Computed properties of VPd4Ni3 (I4/mmm)

This crystal was derived from VPt4Ni3 (I4/mmm) by replacing Pt by Pd.

Our DFT code relaxed the cell in r2SCAN, with our DFT code's soft PAW datasets, plane waves to 500 eV, Gaussian smearing of 0.1 eV. A copy was also relaxed with PBEsol (our DFT code), the machine-learned potential SevenNet-l3i5 and BEEF-vdW (VASP).

Computing times, on virtual CPUs of a shared AMD EPYC server
Method | k-points | One run
r2SCAN (our DFT code) | 9×9×9 | 2.3 min on 1 CPU
PBEsol (our DFT code) | 9×9×9 | 84 s on 1 CPU
BEEF-vdW (VASP) | 9×9×9 | not given
r2SCAN+rVV10 (our DFT code) | 9×9×9 | 1.8 min on 1 CPU
SevenNet-l3i5 | n/a | under 1 s on 1 CPU
PBEsol+DMFT (w2dynamics) | 10×10×10 | not given
One run is the wall time to compute the 8-atom cell from scratch, at fixed geometry with those k-points, plus any analysis of its bands, orbitals and charges, which differs between methods. DMFT's k-points and times are for primitive cells, which can have fewer atoms, and one run covers its bands and all the iterations of its loop.

r2SCAN tends to overstate a metal's moments. BEEF-vdW is a GGA with nonlocal correlation for dispersion forces, fitted with surface chemistry in mind. The density of states is a broadened average over interpolated bands, and can be 20% or more from the value at the Fermi level itself. Bulk VPd4Ni3 was computed with parallel spins. At its relaxed geometry under PBEsol, one antiparallel start ends within 15 meV per magnetic atom, so the true order is left open. That test may not hold for r2SCAN, which finds much larger moments.

{"space_group": "I4/mmm (No. 139)", "abc_angstrom": [3.826, 3.826, 14.35], "angles": [90, 90, 90], "sites": [["V", "2a", 0, 0, 0], ["Ni", "2b", 0, 0, 0.5], ["Ni", "4e", 0, 0, 0.2515], ["Pd", "8g", 0, 0.5, 0.1251]]}

Property | Method and value
Formation energy (eV/atom) | PBEsol gives −0.111, SevenNet-l3i5 gives −0.086, BEEF-vdW gives −0.079
Spin moment per atom (μB) | PBEsol gives 0.12, BEEF-vdW gives 0.13
Volume per atom (Å³) | PBEsol gives 12.77, SevenNet-l3i5 gives 13.57, BEEF-vdW gives 13.65
Bulk modulus (GPa) | PBEsol gives 217, SevenNet-l3i5 gives 189
Density of states at E_F (states/eV per atom) | PBEsol gives 1.13, BEEF-vdW gives 1.14
Shear modulus (GPa) | PBEsol gives 89, SevenNet-l3i5 gives 61
Debye temperature from elasticity (K) | PBEsol gives 413, SevenNet-l3i5 gives 348

Dynamical mean-field theory (PBEsol+DMFT in w2dynamics; U = 8.5 eV and J = 0.93 eV on Ni d; U = 5.1 eV and J = 0.7 eV on Pd d; U = 4.9 eV and J = 0.64 eV on V d) describes the paramagnet at 600 K. Such results depend on U and J. The paramagnet is a Fermi liquid. It has a mass enhancement of 2.6 and no large unscreened d moment.

At 0 K, PBEsol finds no imaginary vibration at the zone centre, though SevenNet-l3i5 finds it unstable, with imaginary vibration at the zone centre (down to 29i cm⁻¹).